Trigonal Li2NiTi3O8 from first principles

The starting structure is that of Li2MnV3O8 (R3), with Mn replaced by Ni, and V replaced by Ti.

Method
VASP relaxed the atoms and the lattice in PBE+U, with PBE PAW potentials (Li_sv, O, Ti_pv, Ni_pv), a 520 eV cutoff, Gaussian smearing of 0.05 eV, U = 6.2 eV on Ni d and 4×4×3 k-points along the computed cell's own vectors. r2SCAN was run once at that geometry, with no U, from the same starting spins. The spins are collinear and spin–orbit coupling is left out, so no moment has an orbital part. An atom's moment is the part within a sphere round it, so the atoms' moments needn't add up to the cell's. In a test, such moments on V to Ni lay typically 0.2 to 0.4 μB from measured ordered moments. In a test, a search of spin orders like the one below ended with antiparallel spins for three in four known antiferromagnets, and with parallel ones for seven in eight ferromagnets.

Computing times, on virtual CPUs of a shared server
Method | k-points | Work | Runs | Total CPU time
PBE+U (VASP) | 4×4×3 | 1 cell of 28 atoms, relaxed | 8 | 6.8 h
r2SCAN (VASP) | 4×4×3 | 1 cell of 28 atoms, fixed geometry | 1 | 1.8 h
A total includes any relaxation, mostly from another method's geometry, and further runs for band edges, spin states, other properties or references, whose cells and meshes can differ.

The PBE+U formation energy is against the pure elements, each relaxed by the same method but with no U on Ni. It includes the fitted corrections of Wang et al. (2021) that the Materials Project uses: −0.687 eV for each O and −2.541 eV for each Ni. In a test on known compounds, such values lay typically 0.05 eV per atom from measured enthalpies, and over 0.18 in one case of ten. It doesn't show whether the crystal is stable against other compounds.

Structure
The crystal is trigonal (R3). Its 28-atom cell in fractional coordinates:
a, b, c = 5.969, 5.993, 8.459 Å; α, β, γ = 89.67°, 90°, 90°
Li 0 0.7604 0.8802
Li 0 0.9983 0.4992
Li 0.5 0.2604 0.3802
Li 0.5 0.4983 0.9992
O 0 0.4776 0.7388
O 0.9971 0.0367 0.7489
O 0.232 0.2658 0.5198
O 0.7709 0.2687 0.5169
O 0.2328 0.7357 0.485
O 0.7664 0.7364 0.4842
O 0.0008 0.9692 0.2514
O 0 0.5226 0.2613
O 0.5 0.9776 0.2388
O 0.4971 0.5367 0.2489
O 0.732 0.7658 0.0198
O 0.2709 0.7687 0.0169
O 0.7328 0.2357 0.985
O 0.2664 0.2364 0.9842
O 0.5008 0.4692 0.7514
O 0.5 0.0226 0.7613
Ti 0.2298 0.2333 0.7629
Ti 0.7388 0.2647 0.7315
Ti 0.0314 0.4945 0.5018
Ti 0.7298 0.7333 0.2629
Ti 0.2388 0.7647 0.2315
Ti 0.5314 0.9945 0.0018
Ni 0 0.2409 0.1204
Ni 0.5 0.7409 0.6204

Spin moments in μB, in the same order of atoms:
PBE+U: 0.00 0.00 0.00 0.00 0.00 0.00 0.00 0.00 −0.02 −0.02 0.02 0.01 0.00 0.00 0.00 0.00 0.02 0.02 −0.02 −0.01 0.00 −0.01 −0.01 0.00 0.01 0.01 1.80 −1.80
r2SCAN: 0.00 0.00 0.00 0.00 0.00 0.00 0.00 0.00 −0.06 −0.06 0.05 0.01 0.00 0.00 0.00 0.00 0.06 0.06 −0.05 −0.01 0.00 0.00 −0.01 0.00 0.00 0.01 1.68 −1.68

Results
Property | Method and value
Net spin moment of the 28-atom cell | PBE+U gives 0.00 μB, r2SCAN gives 0.00 μB
Formation energy | PBE+U gives −2.922 eV/atom
Volume | PBE+U gives 10.81 Å³ per atom

In PBE+U the state given has antiparallel spins that cancel, and a gap at the computed k-points. Its spins started with sizes of 3 μB on Ni. The cell was doubled to hold this order. The crystal was first relaxed from a start with parallel spins, and two other patterns of signs were then tried at that geometry. The lower lay 1 meV per atom of Ni below the first state, so it was relaxed in its turn and is the one given. The first had parallel spins, with a net moment of 4.00 μB for this cell. So small a difference leaves the true order open. The relaxation kept the symmetry of the atoms and their starting spins. Any distortions of under 0.02 Å were then averaged out.